Relaxed structures: Cr3AgO8

In Cr3AgO8, one Cr atom in 9 (6-fold site) was replaced by V, Mn or Mo. All runs used one cell of 36 atoms, in which the atoms and the lattice relaxed.

Cr3AgO8 (P-1), spin-polarized, relaxed in HSE06:
{"group": "P-1", "cell": {"a": 5.084, "b": 5.085, "c": 7.209, "alpha": 87.4, "beta": 87.43, "gamma": 64.78}, "sites": [["Ag", "1a", 0, 0, 0], ["Cr", "1b", 0, 0, 0.5], ["Cr", "2i", 0.3468, 0.3465, 0.7141], ["O", "2i", 0.207, 0.7068, 0.693], ["O", "2i", 0.2199, 0.2196, 0.5564], ["O", "2i", 0.2604, 0.2603, 0.9132], ["O", "2i", 0.2927, 0.7937, 0.3068]]}

Cr3AgO8 (started in P-1), spin-polarized, relaxed in r2SCAN+rVV10:
{"group": "C2/m", "cell": {"a": 8.346, "b": 5.487, "c": 6.762, "beta": 91.45}, "sites": [["Ag", "2a", 0, 0, 0], ["Cr", "2c", 0, 0, 0.5], ["Cr", "4i", 0.1434, 0.5, 0.7239], ["O", "4i", 0.2266, 0, 0.4537], ["O", "4i", 0.2339, 0.5, 0.9354], ["O", "8j", 0.0295, 0.2475, 0.7058]]}

Cr3AgO8 (P-1), spin-polarized, relaxed in r2SCANh:
{"group": "P-1", "cell": {"a": 5.037, "b": 5.037, "c": 6.926, "alpha": 88.39, "beta": 88.39, "gamma": 65.69}, "sites": [["Ag", "1a", 0, 0, 0], ["Cr", "1b", 0, 0, 0.5], ["Cr", "2i", 0.3527, 0.3528, 0.7207], ["O", "2i", 0.2134, 0.7159, 0.7013], ["O", "2i", 0.224, 0.2242, 0.5516], ["O", "2i", 0.2648, 0.2649, 0.9265], ["O", "2i", 0.2841, 0.7867, 0.2986]]}

V substituting for Cr (6-fold site) in Cr3AgO8 (P-1), 1 in 9, spin-polarized, relaxed in HSE06:
{"group": "P-1", "cell": {"a": 8.624, "b": 8.637, "c": 9.058, "alpha": 117.05, "beta": 92.78, "gamma": 116.62}, "sites": [["Ag", "1g", 0, 0.5, 0.5], ["Ag", "2i", 0.3282, 0.1633, 0.165], ["Cr", "2i", 0.08, 0.3563, 0.0719], ["Cr", "2i", 0.1663, 0.8323, 0.3329], ["Cr", "2i", 0.2486, 0.3079, 0.5943], ["Cr", "2i", 0.4178, 0.0232, 0.7371], ["O", "2i", 0.0616, 0.5385, 0.2319], ["O", "2i", 0.0706, 0.204, 0.647], ["O", "2i", 0.0997, 0.223, 0.138], ["O", "2i", 0.1055, 0.7953, 0.103], ["O", "2i", 0.2287, 0.4409, 0.5285], ["O", "2i", 0.2315, 0.8717, 0.5645], ["O", "2i", 0.2578, 0.4598, 0.0202], ["O", "2i", 0.2687, 0.1276, 0.4359], ["O", "2i", 0.3982, 0.2044, 0.8971], ["O", "2i", 0.4045, 0.8712, 0.3152], ["O", "2i", 0.4349, 0.46, 0.7684], ["O", "2i", 0.4402, 0.8917, 0.8035], ["V", "1e", 0.5, 0.5, 0]]}

V substituting for Cr (6-fold site) in Cr3AgO8 (P-1), 1 in 9, spin-polarized, relaxed in PBEsol (doubtful: it relaxed to a cell whose proportions differ from the given one's by over 8%):
{"group": "P-1", "cell": {"a": 8.336, "b": 8.47, "c": 8.816, "alpha": 93.01, "beta": 115.17, "gamma": 116.9}, "sites": [["Ag", "1c", 0, 0.5, 0], ["Ag", "2i", 0.3349, 0.1698, 0.3328], ["Cr", "2i", 0.1478, 0.421, 0.4261], ["Cr", "2i", 0.1881, 0.2496, 0.9076], ["Cr", "2i", 0.3329, 0.6666, 0.8335], ["Cr", "2i", 0.4808, 0.0842, 0.7611], ["O", "2i", 0.0306, 0.0586, 0.728], ["O", "2i", 0.0371, 0.2335, 0.4813], ["O", "2i", 0.0381, 0.5592, 0.7374], ["O", "2i", 0.0473, 0.273, 0.9767], ["O", "2i", 0.2882, 0.3971, 0.3564], ["O", "2i", 0.294, 0.1035, 0.5966], ["O", "2i", 0.3011, 0.4337, 0.8515], ["O", "2i", 0.3028, 0.6114, 0.6048], ["O", "2i", 0.3633, 0.7235, 0.0632], ["O", "2i", 0.3678, 0.9011, 0.8181], ["O", "2i", 0.371, 0.2264, 0.0694], ["O", "2i", 0.3812, 0.942, 0.3101], ["V", "1b", 0, 0, 0.5]]}

V substituting for Cr (6-fold site) in Cr3AgO8 (P-1), 1 in 9, spin-polarized, relaxed in r2SCAN:
{"group": "P-1", "cell": {"a": 8.403, "b": 8.482, "c": 8.816, "alpha": 91.96, "beta": 115.02, "gamma": 117.94}, "sites": [["Ag", "1c", 0, 0.5, 0], ["Ag", "2i", 0.3355, 0.1708, 0.3341], ["Cr", "2i", 0.1489, 0.4276, 0.4253], ["Cr", "2i", 0.1867, 0.2431, 0.9079], ["Cr", "2i", 0.3322, 0.6662, 0.8329], ["Cr", "2i", 0.4816, 0.09, 0.7603], ["O", "2i", 0.0318, 0.0532, 0.7312], ["O", "2i", 0.0343, 0.5518, 0.7371], ["O", "2i", 0.0367, 0.241, 0.4814], ["O", "2i", 0.0461, 0.2625, 0.9758], ["O", "2i", 0.2889, 0.4081, 0.3558], ["O", "2i", 0.2978, 0.1107, 0.5979], ["O", "2i", 0.3009, 0.4282, 0.8512], ["O", "2i", 0.3029, 0.617, 0.6017], ["O", "2i", 0.3637, 0.7191, 0.0666], ["O", "2i", 0.3669, 0.2199, 0.0684], ["O", "2i", 0.3671, 0.9061, 0.8181], ["O", "2i", 0.3817, 0.9332, 0.3105], ["V", "1b", 0, 0, 0.5]]}

V substituting for Cr (6-fold site) in Cr3AgO8 (P-1), 1 in 9, spin-polarized, relaxed in r2SCAN+rVV10:
{"group": "P-1", "cell": {"a": 8.324, "b": 8.383, "c": 8.718, "alpha": 91.34, "beta": 114.39, "gamma": 118.62}, "sites": [["Ag", "1c", 0, 0.5, 0], ["Ag", "2i", 0.3346, 0.1706, 0.3335], ["Cr", "2i", 0.151, 0.4333, 0.4243], ["Cr", "2i", 0.1848, 0.2378, 0.9088], ["Cr", "2i", 0.3324, 0.6663, 0.833], ["Cr", "2i", 0.4834, 0.0953, 0.7593], ["O", "2i", 0.029, 0.0467, 0.7323], ["O", "2i", 0.0321, 0.545, 0.7381], ["O", "2i", 0.0352, 0.2433, 0.4823], ["O", "2i", 0.0422, 0.2561, 0.978], ["O", "2i", 0.2929, 0.4152, 0.3536], ["O", "2i", 0.3001, 0.1169, 0.5964], ["O", "2i", 0.303, 0.426, 0.8501], ["O", "2i", 0.3053, 0.6238, 0.6007], ["O", "2i", 0.3618, 0.7125, 0.0678], ["O", "2i", 0.3644, 0.2131, 0.0694], ["O", "2i", 0.365, 0.9082, 0.8191], ["O", "2i", 0.3775, 0.9264, 0.3122], ["V", "1b", 0, 0, 0.5]]}

V substituting for Cr (6-fold site) in Cr3AgO8 (P-1), 1 in 9, spin-polarized, relaxed in r2SCANh:
{"group": "P-1", "cell": {"a": 8.448, "b": 8.502, "c": 8.829, "alpha": 91.69, "beta": 115.38, "gamma": 118.18}, "sites": [["Ag", "1c", 0, 0.5, 0], ["Ag", "2i", 0.3348, 0.1707, 0.3341], ["Cr", "2i", 0.1487, 0.4289, 0.4256], ["Cr", "2i", 0.1871, 0.2424, 0.9078], ["Cr", "2i", 0.3323, 0.6662, 0.8329], ["Cr", "2i", 0.4813, 0.0909, 0.7606], ["O", "2i", 0.033, 0.0536, 0.733], ["O", "2i", 0.0337, 0.5512, 0.7356], ["O", "2i", 0.0379, 0.2445, 0.4811], ["O", "2i", 0.0488, 0.2604, 0.9756], ["O", "2i", 0.2868, 0.4111, 0.3569], ["O", "2i", 0.2991, 0.4265, 0.8516], ["O", "2i", 0.2995, 0.1118, 0.5994], ["O", "2i", 0.302, 0.6168, 0.6011], ["O", "2i", 0.3651, 0.7201, 0.0667], ["O", "2i", 0.3669, 0.2203, 0.0675], ["O", "2i", 0.3683, 0.9073, 0.817], ["O", "2i", 0.3829, 0.93, 0.3088], ["V", "1b", 0, 0, 0.5]]}

Mn substituting for Cr (6-fold site) in Cr3AgO8 (P-1), 1 in 9, spin-polarized, relaxed in HSE06:
{"group": "P-1", "cell": {"a": 8.564, "b": 8.694, "c": 9.063, "alpha": 116.72, "beta": 92.59, "gamma": 117.41}, "sites": [["Ag", "1g", 0, 0.5, 0.5], ["Ag", "2i", 0.328, 0.1634, 0.1598], ["Cr", "2i", 0.0811, 0.3556, 0.0676], ["Cr", "2i", 0.1691, 0.8316, 0.3333], ["Cr", "2i", 0.2547, 0.3077, 0.5993], ["Cr", "2i", 0.4097, 0.0077, 0.7326], ["Mn", "1e", 0.5, 0.5, 0], ["O", "2i", 0.0565, 0.5339, 0.2178], ["O", "2i", 0.0714, 0.2044, 0.6487], ["O", "2i", 0.1047, 0.2322, 0.1426], ["O", "2i", 0.106, 0.8067, 0.1076], ["O", "2i", 0.2232, 0.8474, 0.5531], ["O", "2i", 0.2367, 0.4356, 0.5279], ["O", "2i", 0.2628, 0.462, 0.0151], ["O", "2i", 0.2767, 0.1282, 0.4477], ["O", "2i", 0.3784, 0.1742, 0.8845], ["O", "2i", 0.4072, 0.8722, 0.3124], ["O", "2i", 0.4367, 0.8793, 0.7997], ["O", "2i", 0.4429, 0.4671, 0.7789]]}

Mn substituting for Cr (6-fold site) in Cr3AgO8 (P-1), 1 in 9, spin-polarized, relaxed in PBEsol (doubtful: it relaxed to a cell whose proportions differ from the given one's by over 8%):
{"group": "P-1", "cell": {"a": 8.333, "b": 8.392, "c": 8.808, "alpha": 92.61, "beta": 115.15, "gamma": 117.21}, "sites": [["Ag", "1c", 0, 0.5, 0], ["Ag", "2i", 0.3338, 0.1669, 0.3344], ["Cr", "2i", 0.1464, 0.4197, 0.4278], ["Cr", "2i", 0.1864, 0.2446, 0.9059], ["Cr", "2i", 0.3339, 0.667, 0.8338], ["Cr", "2i", 0.4817, 0.0892, 0.7609], ["Mn", "1b", 0, 0, 0.5], ["O", "2i", 0.0275, 0.0515, 0.7276], ["O", "2i", 0.0298, 0.2338, 0.4847], ["O", "2i", 0.0354, 0.5565, 0.734], ["O", "2i", 0.0478, 0.2707, 0.9762], ["O", "2i", 0.2844, 0.3933, 0.3564], ["O", "2i", 0.2986, 0.1127, 0.5983], ["O", "2i", 0.2989, 0.4307, 0.8477], ["O", "2i", 0.3063, 0.6122, 0.6041], ["O", "2i", 0.36, 0.719, 0.0608], ["O", "2i", 0.3639, 0.9008, 0.8146], ["O", "2i", 0.3706, 0.2227, 0.0687], ["O", "2i", 0.3799, 0.9377, 0.3094]]}

Mn substituting for Cr (6-fold site) in Cr3AgO8 (P-1), 1 in 9, spin-polarized, relaxed in r2SCAN:
{"group": "P-1", "cell": {"a": 8.411, "b": 8.442, "c": 8.816, "alpha": 114.92, "beta": 91.74, "gamma": 118.28}, "sites": [["Ag", "1g", 0, 0.5, 0.5], ["Ag", "2i", 0.331, 0.1675, 0.1661], ["Cr", "2i", 0.0743, 0.3521, 0.0718], ["Cr", "2i", 0.1685, 0.8329, 0.3331], ["Cr", "2i", 0.2613, 0.3129, 0.5953], ["Cr", "2i", 0.4027, 0.0084, 0.7377], ["Mn", "1e", 0.5, 0.5, 0], ["O", "2i", 0.0484, 0.5315, 0.2278], ["O", "2i", 0.073, 0.1991, 0.6509], ["O", "2i", 0.0984, 0.2196, 0.1473], ["O", "2i", 0.1166, 0.81, 0.1031], ["O", "2i", 0.2134, 0.8491, 0.5585], ["O", "2i", 0.2402, 0.4491, 0.5237], ["O", "2i", 0.2619, 0.4686, 0.0143], ["O", "2i", 0.2851, 0.1331, 0.4369], ["O", "2i", 0.3717, 0.1793, 0.8938], ["O", "2i", 0.4075, 0.8655, 0.3133], ["O", "2i", 0.4288, 0.8724, 0.8075], ["O", "2i", 0.4533, 0.4732, 0.7736]]}

Mn substituting for Cr (6-fold site) in Cr3AgO8 (P-1), 1 in 9, spin-polarized, relaxed in r2SCAN+rVV10:
{"group": "P-1", "cell": {"a": 8.304, "b": 8.36, "c": 8.712, "alpha": 114.31, "beta": 91.01, "gamma": 118.9}, "sites": [["Ag", "1g", 0, 0.5, 0.5], ["Ag", "2i", 0.3317, 0.1681, 0.1671], ["Cr", "2i", 0.0692, 0.3508, 0.0731], ["Cr", "2i", 0.1685, 0.833, 0.333], ["Cr", "2i", 0.2668, 0.3147, 0.5937], ["Cr", "2i", 0.3972, 0.0077, 0.7394], ["Mn", "1e", 0.5, 0.5, 0], ["O", "2i", 0.0424, 0.5297, 0.2302], ["O", "2i", 0.0752, 0.1971, 0.6517], ["O", "2i", 0.092, 0.2155, 0.1489], ["O", "2i", 0.123, 0.8107, 0.101], ["O", "2i", 0.2072, 0.849, 0.5605], ["O", "2i", 0.2468, 0.4535, 0.5215], ["O", "2i", 0.2601, 0.471, 0.0131], ["O", "2i", 0.2915, 0.135, 0.4341], ["O", "2i", 0.3649, 0.1786, 0.896], ["O", "2i", 0.4096, 0.8627, 0.3138], ["O", "2i", 0.422, 0.8694, 0.8102], ["O", "2i", 0.4598, 0.4746, 0.7712]]}

Mn substituting for Cr (6-fold site) in Cr3AgO8 (P-1), 1 in 9, spin-polarized, relaxed in r2SCANh:
{"group": "P-1", "cell": {"a": 8.432, "b": 8.504, "c": 8.824, "alpha": 115.26, "beta": 91.5, "gamma": 118.53}, "sites": [["Ag", "1g", 0, 0.5, 0.5], ["Ag", "2i", 0.3302, 0.1672, 0.1659], ["Cr", "2i", 0.0738, 0.3525, 0.0715], ["Cr", "2i", 0.169, 0.8324, 0.3331], ["Cr", "2i", 0.262, 0.3119, 0.5958], ["Cr", "2i", 0.402, 0.0069, 0.7371], ["Mn", "1e", 0.5, 0.5, 0], ["O", "2i", 0.0488, 0.5314, 0.2258], ["O", "2i", 0.0742, 0.2005, 0.65], ["O", "2i", 0.0958, 0.2224, 0.1468], ["O", "2i", 0.1156, 0.8085, 0.1028], ["O", "2i", 0.214, 0.8482, 0.5582], ["O", "2i", 0.244, 0.4462, 0.5243], ["O", "2i", 0.2607, 0.466, 0.0143], ["O", "2i", 0.2851, 0.1328, 0.4391], ["O", "2i", 0.3703, 0.1747, 0.8919], ["O", "2i", 0.4093, 0.8677, 0.3128], ["O", "2i", 0.4269, 0.8725, 0.8055], ["O", "2i", 0.4525, 0.4709, 0.7739]]}

Mo substituting for Cr (6-fold site) in Cr3AgO8 (P-1), 1 in 9, spin-polarized, relaxed in HSE06:
{"group": "P-1", "cell": {"a": 8.64, "b": 8.682, "c": 9.128, "alpha": 117.1, "beta": 92.93, "gamma": 116.31}, "sites": [["Ag", "1g", 0, 0.5, 0.5], ["Ag", "2i", 0.3226, 0.1578, 0.1669], ["Cr", "2i", 0.0795, 0.3558, 0.0719], ["Cr", "2i", 0.1658, 0.8306, 0.3323], ["Cr", "2i", 0.2446, 0.3046, 0.59], ["Cr", "2i", 0.4184, 0.0188, 0.734], ["Mo", "1e", 0.5, 0.5, 0], ["O", "2i", 0.0636, 0.5392, 0.2314], ["O", "2i", 0.0697, 0.2047, 0.6458], ["O", "2i", 0.1005, 0.2223, 0.136], ["O", "2i", 0.1034, 0.7925, 0.1037], ["O", "2i", 0.2237, 0.4347, 0.5221], ["O", "2i", 0.2331, 0.8697, 0.5625], ["O", "2i", 0.2624, 0.4592, 0.0207], ["O", "2i", 0.265, 0.124, 0.4341], ["O", "2i", 0.3986, 0.199, 0.8948], ["O", "2i", 0.4046, 0.8726, 0.3155], ["O", "2i", 0.4309, 0.4583, 0.7639], ["O", "2i", 0.4413, 0.8868, 0.7986]]}

Mo substituting for Cr (6-fold site) in Cr3AgO8 (P-1), 1 in 9, spin-polarized, relaxed in PBEsol (doubtful):
{"group": "P-1", "cell": {"a": 8.398, "b": 8.558, "c": 8.905, "alpha": 93.5, "beta": 115.32, "gamma": 116.33}, "sites": [["Ag", "1c", 0, 0.5, 0], ["Ag", "2i", 0.3428, 0.1792, 0.3313], ["Cr", "2i", 0.15, 0.4231, 0.4247], ["Cr", "2i", 0.1924, 0.2575, 0.9126], ["Cr", "2i", 0.3319, 0.6669, 0.8349], ["Cr", "2i", 0.4855, 0.0796, 0.7644], ["Mo", "1b", 0, 0, 0.5], ["O", "2i", 0.0368, 0.0689, 0.7298], ["O", "2i", 0.0413, 0.5661, 0.7394], ["O", "2i", 0.0418, 0.2358, 0.4782], ["O", "2i", 0.0517, 0.2781, 0.9815], ["O", "2i", 0.2916, 0.3998, 0.3576], ["O", "2i", 0.2945, 0.0956, 0.5993], ["O", "2i", 0.2987, 0.6056, 0.6073], ["O", "2i", 0.2991, 0.4373, 0.8545], ["O", "2i", 0.3634, 0.7295, 0.0619], ["O", "2i", 0.3709, 0.8993, 0.8184], ["O", "2i", 0.3763, 0.2341, 0.07], ["O", "2i", 0.3786, 0.9485, 0.3066]]}

Mo substituting for Cr (6-fold site) in Cr3AgO8 (P-1), 1 in 9, spin-polarized, relaxed in r2SCAN:
{"group": "P-1", "cell": {"a": 8.435, "b": 8.506, "c": 8.877, "alpha": 92.13, "beta": 114.91, "gamma": 117.7}, "sites": [["Ag", "1c", 0, 0.5, 0], ["Ag", "2i", 0.3374, 0.1745, 0.3326], ["Cr", "2i", 0.1504, 0.4311, 0.4251], ["Cr", "2i", 0.1903, 0.2471, 0.9125], ["Cr", "2i", 0.3308, 0.666, 0.8327], ["Cr", "2i", 0.4866, 0.0899, 0.7637], ["Mo", "1b", 0, 0, 0.5], ["O", "2i", 0.0325, 0.0563, 0.7365], ["O", "2i", 0.0339, 0.5515, 0.7368], ["O", "2i", 0.0376, 0.2403, 0.4809], ["O", "2i", 0.0528, 0.2678, 0.9831], ["O", "2i", 0.2906, 0.4097, 0.3578], ["O", "2i", 0.3003, 0.4289, 0.8519], ["O", "2i", 0.3007, 0.617, 0.602], ["O", "2i", 0.3047, 0.1113, 0.6001], ["O", "2i", 0.3609, 0.7203, 0.0643], ["O", "2i", 0.3682, 0.9062, 0.8183], ["O", "2i", 0.3706, 0.2236, 0.0703], ["O", "2i", 0.3757, 0.9338, 0.3052]]}

Mo substituting for Cr (6-fold site) in Cr3AgO8 (P-1), 1 in 9, spin-polarized, relaxed in r2SCAN+rVV10:
{"group": "P-1", "cell": {"a": 8.348, "b": 8.4, "c": 8.769, "alpha": 91.44, "beta": 114.17, "gamma": 118.47}, "sites": [["Ag", "1c", 0, 0.5, 0], ["Ag", "2i", 0.3364, 0.1742, 0.3328], ["Cr", "2i", 0.1527, 0.4377, 0.4239], ["Cr", "2i", 0.1883, 0.2412, 0.9135], ["Cr", "2i", 0.3308, 0.6659, 0.8326], ["Cr", "2i", 0.4888, 0.0958, 0.7628], ["Mo", "1b", 0, 0, 0.5], ["O", "2i", 0.0295, 0.049, 0.738], ["O", "2i", 0.0314, 0.5439, 0.7379], ["O", "2i", 0.0356, 0.2433, 0.4819], ["O", "2i", 0.0486, 0.2606, 0.9855], ["O", "2i", 0.2951, 0.4177, 0.3553], ["O", "2i", 0.3024, 0.4265, 0.8507], ["O", "2i", 0.3033, 0.6245, 0.6007], ["O", "2i", 0.3078, 0.1188, 0.5989], ["O", "2i", 0.3584, 0.7132, 0.0654], ["O", "2i", 0.3659, 0.9085, 0.8193], ["O", "2i", 0.368, 0.2164, 0.0714], ["O", "2i", 0.3711, 0.9263, 0.3072]]}

Mo substituting for Cr (6-fold site) in Cr3AgO8 (P-1), 1 in 9, spin-polarized, relaxed in r2SCANh:
{"group": "P-1", "cell": {"a": 8.481, "b": 8.519, "c": 8.878, "alpha": 91.72, "beta": 115.26, "gamma": 118.07}, "sites": [["Ag", "1c", 0, 0.5, 0], ["Ag", "2i", 0.3378, 0.1746, 0.3332], ["Cr", "2i", 0.1498, 0.4314, 0.4253], ["Cr", "2i", 0.1901, 0.2457, 0.9125], ["Cr", "2i", 0.3306, 0.6658, 0.8324], ["Cr", "2i", 0.4866, 0.0912, 0.7636], ["Mo", "1b", 0, 0, 0.5], ["O", "2i", 0.0332, 0.0563, 0.7382], ["O", "2i", 0.0336, 0.5515, 0.7355], ["O", "2i", 0.0382, 0.2416, 0.4806], ["O", "2i", 0.055, 0.2647, 0.9831], ["O", "2i", 0.2885, 0.4124, 0.3587], ["O", "2i", 0.2983, 0.427, 0.8524], ["O", "2i", 0.2996, 0.6162, 0.6014], ["O", "2i", 0.3069, 0.1129, 0.6012], ["O", "2i", 0.3623, 0.7209, 0.0647], ["O", "2i", 0.3694, 0.9077, 0.8171], ["O", "2i", 0.3703, 0.2234, 0.0693], ["O", "2i", 0.3765, 0.9298, 0.3037]]}
